Relaxed structures: ScPdGa5

One point defect at a time was put into ScPdGa5: Pd vacancy; Sc-on-Pd antisite. The perfect cell has 28 atoms. Its lattice was held, and the atoms relaxed.

ScPdGa5 (P4/mmm), relaxed in PBEsol:
{"group": "P4/mmm", "cell": {"a": 4.243, "c": 6.577}, "sites": [["Ga", "1c", 0.5, 0.5, 0], ["Ga", "4i", 0, 0.5, 0.2871], ["Pd", "1b", 0, 0, 0.5], ["Sc", "1a", 0, 0, 0]]}

ScPdGa5 (P4/mmm), relaxed in r2SCAN+rVV10:
{"group": "P4/mmm", "cell": {"a": 4.246, "c": 6.589}, "sites": [["Ga", "1c", 0.5, 0.5, 0], ["Ga", "4i", 0, 0.5, 0.2877], ["Pd", "1b", 0, 0, 0.5], ["Sc", "1a", 0, 0, 0]]}

A neutral Pd vacancy in ScPdGa5 (P4/mmm), 28-atom cell, relaxed in r2SCAN:
{"group": "I4/mmm", "cell": {"a": 8.531, "c": 13.214}, "sites": [["Ga", "8f", 0.25, 0.25, 0.25], ["Ga", "16n", 0, 0.2315, 0.0976], ["Ga", "16n", 0, 0.2525, 0.3933], ["Pd", "2b", 0, 0, 0.5], ["Pd", "4c", 0, 0.5, 0], ["Sc", "4d", 0, 0.5, 0.25], ["Sc", "4e", 0, 0, 0.2517]]}

A neutral Pd vacancy in ScPdGa5 (P4/mmm), 28-atom cell, relaxed in PBEsol:
{"group": "I4/mmm", "cell": {"a": 8.486, "c": 13.153}, "sites": [["Ga", "8f", 0.25, 0.25, 0.25], ["Ga", "16n", 0, 0.232, 0.0982], ["Ga", "16n", 0, 0.2525, 0.393], ["Pd", "2b", 0, 0, 0.5], ["Pd", "4c", 0, 0.5, 0], ["Sc", "4d", 0, 0.5, 0.25], ["Sc", "4e", 0, 0, 0.2517]]}

A neutral Pd vacancy in ScPdGa5 (P4/mmm), 28-atom cell, relaxed in r2SCAN+rVV10:
{"group": "I4/mmm", "cell": {"a": 8.491, "c": 13.178}, "sites": [["Ga", "8f", 0.25, 0.25, 0.25], ["Ga", "16n", 0, 0.2314, 0.0976], ["Ga", "16n", 0, 0.2525, 0.3932], ["Pd", "2b", 0, 0, 0.5], ["Pd", "4c", 0, 0.5, 0], ["Sc", "4d", 0, 0.5, 0.25], ["Sc", "4e", 0, 0, 0.2518]]}

A neutral Sc-on-Pd antisite in ScPdGa5 (P4/mmm), 28-atom cell, relaxed in r2SCAN:
{"group": "I4/mmm", "cell": {"a": 8.531, "c": 13.214}, "sites": [["Ga", "8f", 0.25, 0.25, 0.25], ["Ga", "16n", 0, 0.2512, 0.393], ["Ga", "16n", 0, 0.2564, 0.1081], ["Pd", "2b", 0, 0, 0.5], ["Pd", "4c", 0, 0.5, 0], ["Sc", "2a", 0, 0, 0], ["Sc", "4d", 0, 0.5, 0.25], ["Sc", "4e", 0, 0, 0.2475]]}

A neutral Sc-on-Pd antisite in ScPdGa5 (P4/mmm), 28-atom cell, relaxed in PBEsol:
{"group": "I4/mmm", "cell": {"a": 8.486, "c": 13.153}, "sites": [["Ga", "8f", 0.25, 0.25, 0.25], ["Ga", "16n", 0, 0.2512, 0.3927], ["Ga", "16n", 0, 0.2556, 0.1083], ["Pd", "2b", 0, 0, 0.5], ["Pd", "4c", 0, 0.5, 0], ["Sc", "2a", 0, 0, 0], ["Sc", "4d", 0, 0.5, 0.25], ["Sc", "4e", 0, 0, 0.2481]]}

A neutral Sc-on-Pd antisite in ScPdGa5 (P4/mmm), 28-atom cell, relaxed in r2SCAN+rVV10:
{"group": "I4/mmm", "cell": {"a": 8.491, "c": 13.178}, "sites": [["Ga", "8f", 0.25, 0.25, 0.25], ["Ga", "16n", 0, 0.2512, 0.3929], ["Ga", "16n", 0, 0.2563, 0.1082], ["Pd", "2b", 0, 0, 0.5], ["Pd", "4c", 0, 0.5, 0], ["Sc", "2a", 0, 0, 0], ["Sc", "4d", 0, 0.5, 0.25], ["Sc", "4e", 0, 0, 0.2476]]}
